Relaxed structures: Cr2CoGaO6

The amount of Ni in Cr2CoGaO6 was varied, by putting it in place of one Co atom in cells of 70 and 40 atoms. In each cell the atoms and the lattice relaxed.

Ni substituting for Co in Cr2CoGaO6 (R3), 14.3% Ni, spin-polarized, relaxed in PBEsol:
{"group": "R3", "cell": {"a": 13.006, "c": 13.335}, "sites": [["Co", "9b", 0.0475, 0.2384, 0.667], ["Co", "9b", 0.1426, 0.7139, 0.0006], ["Cr", "3a", 0, 0, 0.1962], ["Cr", "3a", 0, 0, 0.6906], ["Cr", "9b", 0.0475, 0.2377, 0.357], ["Cr", "9b", 0.0484, 0.2396, 0.8637], ["Cr", "9b", 0.143, 0.7145, 0.6905], ["Cr", "9b", 0.143, 0.7143, 0.1977], ["Ga", "3a", 0, 0, 0.4874], ["Ga", "9b", 0.0479, 0.2383, 0.1539], ["Ga", "9b", 0.1427, 0.7139, 0.4872], ["Ni", "3a", 0, 0, 0.9958], ["O", "9b", 0.0027, 0.3226, 0.7612], ["O", "9b", 0.009, 0.6688, 0.5966], ["O", "9b", 0.0333, 0.5683, 0.7613], ["O", "9b", 0.0398, 0.8899, 0.9266], ["O", "9b", 0.0462, 0.9132, 0.5961], ["O", "9b", 0.0503, 0.5601, 0.4272], ["O", "9b", 0.0575, 0.9064, 0.2628], ["O", "9b", 0.0582, 0.5854, 0.0949], ["O", "9b", 0.1322, 0.0459, 0.0972], ["O", "9b", 0.1343, 0.3708, 0.2626], ["O", "9b", 0.1412, 0.3886, 0.9306], ["O", "9b", 0.1465, 0.0367, 0.761], ["O", "9b", 0.1521, 0.3826, 0.5959], ["O", "9b", 0.1534, 0.0618, 0.428]]}

Ni substituting for Co in Cr2CoGaO6 (R3), 14.3% Ni, spin-polarized, relaxed in r2SCAN (doubtful):
{"group": "R3", "cell": {"a": 13.157, "c": 13.455}, "sites": [["Co", "9b", 0.0465, 0.8085, 0.6743], ["Co", "9b", 0.1424, 0.4278, 0.0075], ["Cr", "3a", 0, 0, 0.3084], ["Cr", "3a", 0, 0, 0.8065], ["Cr", "9b", 0.047, 0.8094, 0.9756], ["Cr", "9b", 0.0497, 0.8105, 0.4711], ["Cr", "9b", 0.1416, 0.4289, 0.3068], ["Cr", "9b", 0.1426, 0.4266, 0.8046], ["Ga", "3a", 0, 0, 0.5105], ["Ga", "9b", 0.0472, 0.8098, 0.1794], ["Ga", "9b", 0.1451, 0.431, 0.5117], ["Ni", "3a", 0, 0, 0.007], ["O", "9b", 0.0051, 0.6575, 0.7372], ["O", "9b", 0.0092, 0.3401, 0.9001], ["O", "9b", 0.0334, 0.4687, 0.0694], ["O", "9b", 0.0372, 0.1469, 0.2387], ["O", "9b", 0.0473, 0.1333, 0.9025], ["O", "9b", 0.0518, 0.4706, 0.4019], ["O", "9b", 0.0541, 0.4871, 0.7377], ["O", "9b", 0.0593, 0.152, 0.5685], ["O", "9b", 0.1284, 0.0907, 0.4042], ["O", "9b", 0.134, 0.7623, 0.5681], ["O", "9b", 0.1397, 0.7492, 0.2377], ["O", "9b", 0.1482, 0.0846, 0.7377], ["O", "9b", 0.1512, 0.1113, 0.0745], ["O", "9b", 0.1548, 0.7715, 0.9039]]}

Ni substituting for Co in Cr2CoGaO6 (R3), 25% Ni, spin-polarized, relaxed in PBEsol:
{"group": "R3", "cell": {"a": 9.839, "c": 13.344}, "sites": [["Co", "9b", 0.1665, 0.8329, 0.3328], ["Cr", "3a", 0, 0, 0.3094], ["Cr", "3a", 0, 0, 0.8033], ["Cr", "9b", 0.0003, 0.5008, 0.3097], ["Cr", "9b", 0.1668, 0.3351, 0.1362], ["Ga", "3a", 0, 0, 0.5131], ["Ga", "9b", 0.1668, 0.3339, 0.8462], ["Ni", "3a", 0, 0, 0.0037], ["O", "9b", 0.0003, 0.6571, 0.4024], ["O", "9b", 0.0034, 0.1561, 0.4042], ["O", "9b", 0.0102, 0.1778, 0.7365], ["O", "9b", 0.0182, 0.3365, 0.2396], ["O", "9b", 0.0188, 0.8364, 0.2385], ["O", "9b", 0.1556, 0.1525, 0.9023], ["O", "9b", 0.1639, 0.4813, 0.7402], ["O", "9b", 0.1647, 0.6824, 0.2388]]}

Ni substituting for Co in Cr2CoGaO6 (R3), 25% Ni, spin-polarized, relaxed in r2SCAN:
{"group": "R3", "cell": {"a": 9.941, "c": 13.456}, "sites": [["Co", "9b", 0.1666, 0.8326, 0.3409], ["Cr", "3a", 0, 0, 0.3084], ["Cr", "3a", 0, 0, 0.8047], ["Cr", "9b", 0, 0.4972, 0.8051], ["Cr", "9b", 0.1673, 0.3347, 0.6414], ["Ga", "3a", 0, 0, 0.5139], ["Ga", "9b", 0.1659, 0.8308, 0.8445], ["Ni", "3a", 0, 0, 0.0054], ["O", "9b", 0.0127, 0.3357, 0.2358], ["O", "9b", 0.0168, 0.1776, 0.7358], ["O", "9b", 0.017, 0.8369, 0.2373], ["O", "9b", 0.0185, 0.6772, 0.7371], ["O", "9b", 0.1541, 0.0035, 0.4052], ["O", "9b", 0.1561, 0.1538, 0.9004], ["O", "9b", 0.161, 0.4798, 0.7393], ["O", "9b", 0.1644, 0.6804, 0.2372]]}
